Relaxed structures: Ag3Al5

In Ag3Al5, one Ag atom in 12 (next to 4 Ag and 8 Al) was replaced by Zn, Pd or Cd. All runs used one cell of 32 atoms, in which the atoms and the lattice relaxed.

Ag3Al5 (P-4m2), relaxed in r2SCAN:
{"group": "P-4m2", "cell": {"a": 4.038, "c": 8.105}, "sites": [["Ag", "1a", 0, 0, 0], ["Ag", "2g", 0, 0.5, 0.255], ["Al", "1b", 0.5, 0.5, 0], ["Al", "1c", 0.5, 0.5, 0.5], ["Al", "1d", 0, 0, 0.5], ["Al", "2g", 0, 0.5, 0.7516]]}

Ag3Al5 (P-4m2), relaxed in PBEsol:
{"group": "P-4m2", "cell": {"a": 4.021, "c": 8.095}, "sites": [["Ag", "1a", 0, 0, 0], ["Ag", "2g", 0, 0.5, 0.2547], ["Al", "1b", 0.5, 0.5, 0], ["Al", "1c", 0.5, 0.5, 0.5], ["Al", "1d", 0, 0, 0.5], ["Al", "2g", 0, 0.5, 0.7534]]}

Ag3Al5 (P-4m2), relaxed in r2SCAN+SOC:
{"group": "P-4m2", "cell": {"a": 4.036, "c": 8.108}, "sites": [["Ag", "1a", 0, 0, 0], ["Ag", "2g", 0, 0.5, 0.255], ["Al", "1b", 0.5, 0.5, 0], ["Al", "1c", 0.5, 0.5, 0.5], ["Al", "1d", 0, 0, 0.5], ["Al", "2g", 0, 0.5, 0.7517]]}

Ag3Al5 (P-4m2), relaxed in HSE06:
{"group": "P-4m2", "cell": {"a": 4.066, "c": 8.159}, "sites": [["Ag", "1a", 0, 0, 0], ["Ag", "2g", 0, 0.5, 0.2538], ["Al", "1b", 0.5, 0.5, 0], ["Al", "1c", 0.5, 0.5, 0.5], ["Al", "1d", 0, 0, 0.5], ["Al", "2g", 0, 0.5, 0.7515]]}

Zn substituting for Ag (next to 4 Ag and 8 Al) in Ag3Al5 (P-4m2), 1 in 12, relaxed in r2SCAN:
{"group": "I-4m2", "cell": {"a": 8.065, "c": 16.197}, "sites": [["Ag", "2b", 0, 0, 0.5], ["Ag", "4f", 0, 0.5, 0.5007], ["Ag", "8i", 0, 0.2469, 0.124], ["Ag", "8i", 0, 0.2486, 0.6287], ["Al", "2c", 0, 0.5, 0.25], ["Al", "2d", 0, 0.5, 0.75], ["Al", "4e", 0, 0, 0.248], ["Al", "8g", 0.2498, 0.2498, 0.5], ["Al", "8h", 0.2492, 0.2508, 0.25], ["Al", "8i", 0, 0.2503, 0.8769], ["Al", "8i", 0, 0.2503, 0.375], ["Zn", "2a", 0, 0, 0]]}

Zn substituting for Ag (next to 4 Ag and 8 Al) in Ag3Al5 (P-4m2), 1 in 12, relaxed in PBEsol:
{"group": "I-4m2", "cell": {"a": 8.035, "c": 16.178}, "sites": [["Ag", "2b", 0, 0, 0.5], ["Ag", "4f", 0, 0.5, 0.5008], ["Ag", "8i", 0, 0.2459, 0.1233], ["Ag", "8i", 0, 0.2474, 0.6289], ["Al", "2c", 0, 0.5, 0.25], ["Al", "2d", 0, 0.5, 0.75], ["Al", "4e", 0, 0, 0.2474], ["Al", "8g", 0.249, 0.249, 0.5], ["Al", "8h", 0.249, 0.251, 0.25], ["Al", "8i", 0, 0.251, 0.3757], ["Al", "8i", 0, 0.2517, 0.8776], ["Zn", "2a", 0, 0, 0]]}

Zn substituting for Ag (next to 4 Ag and 8 Al) in Ag3Al5 (P-4m2), 1 in 12, relaxed in r2SCAN+SOC:
{"group": "I-4m2", "cell": {"a": 8.061, "c": 16.2}, "sites": [["Ag", "2b", 0, 0, 0.5], ["Ag", "4f", 0, 0.5, 0.5007], ["Ag", "8i", 0, 0.2464, 0.124], ["Ag", "8i", 0, 0.2482, 0.6287], ["Al", "2c", 0, 0.5, 0.25], ["Al", "2d", 0, 0.5, 0.75], ["Al", "4e", 0, 0, 0.248], ["Al", "8g", 0.2498, 0.2498, 0.5], ["Al", "8h", 0.2492, 0.2508, 0.25], ["Al", "8i", 0, 0.2506, 0.375], ["Al", "8i", 0, 0.2506, 0.8768], ["Zn", "2a", 0, 0, 0]]}

Zn substituting for Ag (next to 4 Ag and 8 Al) in Ag3Al5 (P-4m2), 1 in 12, relaxed in HSE06:
{"group": "I-4m2", "cell": {"a": 8.126, "c": 16.31}, "sites": [["Ag", "2b", 0, 0, 0.5], ["Ag", "4f", 0, 0.5, 0.5007], ["Ag", "8i", 0, 0.246, 0.123], ["Ag", "8i", 0, 0.2477, 0.6284], ["Al", "2c", 0, 0.5, 0.25], ["Al", "2d", 0, 0.5, 0.75], ["Al", "4e", 0, 0, 0.2473], ["Al", "8g", 0.2489, 0.2489, 0.5], ["Al", "8h", 0.249, 0.251, 0.25], ["Al", "8i", 0, 0.2509, 0.3746], ["Al", "8i", 0, 0.2515, 0.8768], ["Zn", "2a", 0, 0, 0]]}

Pd substituting for Ag (next to 4 Ag and 8 Al) in Ag3Al5 (P-4m2), 1 in 12, relaxed in r2SCAN:
{"group": "I-4m2", "cell": {"a": 8.038, "c": 16.2}, "sites": [["Ag", "2b", 0, 0, 0.5], ["Ag", "4f", 0, 0.5, 0.0008], ["Ag", "8i", 0, 0.2507, 0.1295], ["Ag", "8i", 0, 0.254, 0.626], ["Al", "2c", 0, 0.5, 0.25], ["Al", "2d", 0, 0.5, 0.75], ["Al", "4e", 0, 0, 0.2541], ["Al", "8g", 0.2431, 0.2431, 0], ["Al", "8h", 0.2492, 0.2508, 0.75], ["Al", "8i", 0, 0.2409, 0.8768], ["Al", "8i", 0, 0.2497, 0.3775], ["Pd", "2a", 0, 0, 0]]}

Pd substituting for Ag (next to 4 Ag and 8 Al) in Ag3Al5 (P-4m2), 1 in 12, relaxed in PBEsol:
{"group": "I-4m2", "cell": {"a": 8.013, "c": 16.162}, "sites": [["Ag", "2b", 0, 0, 0.5], ["Ag", "4f", 0, 0.5, 0.0009], ["Ag", "8i", 0, 0.2505, 0.1294], ["Ag", "8i", 0, 0.2543, 0.6258], ["Al", "2c", 0, 0.5, 0.25], ["Al", "2d", 0, 0.5, 0.75], ["Al", "4e", 0, 0, 0.2541], ["Al", "8g", 0.2434, 0.2434, 0], ["Al", "8h", 0.2491, 0.2509, 0.75], ["Al", "8i", 0, 0.2408, 0.8776], ["Al", "8i", 0, 0.2493, 0.3784], ["Pd", "2a", 0, 0, 0]]}

Pd substituting for Ag (next to 4 Ag and 8 Al) in Ag3Al5 (P-4m2), 1 in 12, relaxed in r2SCAN+SOC:
{"group": "I-4m2", "cell": {"a": 8.034, "c": 16.203}, "sites": [["Ag", "2b", 0, 0, 0.5], ["Ag", "4f", 0, 0.5, 0.0008], ["Ag", "8i", 0, 0.2505, 0.1295], ["Ag", "8i", 0, 0.2539, 0.626], ["Al", "2c", 0, 0.5, 0.25], ["Al", "2d", 0, 0.5, 0.75], ["Al", "4e", 0, 0, 0.2541], ["Al", "8g", 0.2431, 0.2431, 0], ["Al", "8h", 0.2492, 0.2508, 0.75], ["Al", "8i", 0, 0.241, 0.8768], ["Al", "8i", 0, 0.2497, 0.3775], ["Pd", "2a", 0, 0, 0]]}

Pd substituting for Ag (next to 4 Ag and 8 Al) in Ag3Al5 (P-4m2), 1 in 12, relaxed in HSE06:
{"group": "I-4m2", "cell": {"a": 8.091, "c": 16.304}, "sites": [["Ag", "2b", 0, 0, 0.5], ["Ag", "4f", 0, 0.5, 0.001], ["Ag", "8i", 0, 0.2505, 0.1291], ["Ag", "8i", 0, 0.2547, 0.6251], ["Al", "2c", 0, 0.5, 0.25], ["Al", "2d", 0, 0.5, 0.75], ["Al", "4e", 0, 0, 0.2549], ["Al", "8g", 0.242, 0.242, 0], ["Al", "8h", 0.249, 0.251, 0.75], ["Al", "8i", 0, 0.2397, 0.8768], ["Al", "8i", 0, 0.2496, 0.3777], ["Pd", "2a", 0, 0, 0]]}

Cd substituting for Ag (next to 4 Ag and 8 Al) in Ag3Al5 (P-4m2), 1 in 12, relaxed in r2SCAN:
{"group": "I-4m2", "cell": {"a": 8.099, "c": 16.283}, "sites": [["Ag", "2b", 0, 0, 0.5], ["Ag", "4f", 0, 0.5, 0.5008], ["Ag", "8i", 0, 0.2471, 0.6287], ["Ag", "8i", 0, 0.2524, 0.1269], ["Al", "2c", 0, 0.5, 0.25], ["Al", "2d", 0, 0.5, 0.75], ["Al", "4e", 0, 0, 0.2472], ["Al", "8g", 0.2449, 0.2449, 0.5], ["Al", "8h", 0.2496, 0.2504, 0.25], ["Al", "8i", 0, 0.2499, 0.3748], ["Al", "8i", 0, 0.2562, 0.875], ["Cd", "2a", 0, 0, 0]]}

Cd substituting for Ag (next to 4 Ag and 8 Al) in Ag3Al5 (P-4m2), 1 in 12, relaxed in PBEsol:
{"group": "I-4m2", "cell": {"a": 8.068, "c": 16.251}, "sites": [["Ag", "2b", 0, 0, 0.5], ["Ag", "4f", 0, 0.5, 0.5008], ["Ag", "8i", 0, 0.2466, 0.6287], ["Ag", "8i", 0, 0.2523, 0.1267], ["Al", "2c", 0, 0.5, 0.25], ["Al", "2d", 0, 0.5, 0.75], ["Al", "4e", 0, 0, 0.2469], ["Al", "8g", 0.2448, 0.2448, 0.5], ["Al", "8h", 0.2495, 0.2505, 0.25], ["Al", "8i", 0, 0.2501, 0.3755], ["Al", "8i", 0, 0.2569, 0.8758], ["Cd", "2a", 0, 0, 0]]}

Cd substituting for Ag (next to 4 Ag and 8 Al) in Ag3Al5 (P-4m2), 1 in 12, relaxed in r2SCAN+SOC:
{"group": "I-4m2", "cell": {"a": 8.096, "c": 16.278}, "sites": [["Ag", "2b", 0, 0, 0.5], ["Ag", "4f", 0, 0.5, 0.5007], ["Ag", "8i", 0, 0.2471, 0.6288], ["Ag", "8i", 0, 0.2523, 0.1269], ["Al", "2c", 0, 0.5, 0.25], ["Al", "2d", 0, 0.5, 0.75], ["Al", "4e", 0, 0, 0.2472], ["Al", "8g", 0.2449, 0.2449, 0.5], ["Al", "8h", 0.2496, 0.2504, 0.25], ["Al", "8i", 0, 0.2499, 0.3748], ["Al", "8i", 0, 0.2562, 0.875], ["Cd", "2a", 0, 0, 0]]}

Cd substituting for Ag (next to 4 Ag and 8 Al) in Ag3Al5 (P-4m2), 1 in 12, relaxed in HSE06:
{"group": "I-4m2", "cell": {"a": 8.157, "c": 16.394}, "sites": [["Ag", "2b", 0, 0, 0.5], ["Ag", "4f", 0, 0.5, 0.5011], ["Ag", "8i", 0, 0.2467, 0.6283], ["Ag", "8i", 0, 0.2526, 0.1262], ["Al", "2c", 0, 0.5, 0.25], ["Al", "2d", 0, 0.5, 0.75], ["Al", "4e", 0, 0, 0.2469], ["Al", "8g", 0.2447, 0.2447, 0.5], ["Al", "8h", 0.2495, 0.2505, 0.25], ["Al", "8i", 0, 0.25, 0.3746], ["Al", "8i", 0, 0.2564, 0.8747], ["Cd", "2a", 0, 0, 0]]}
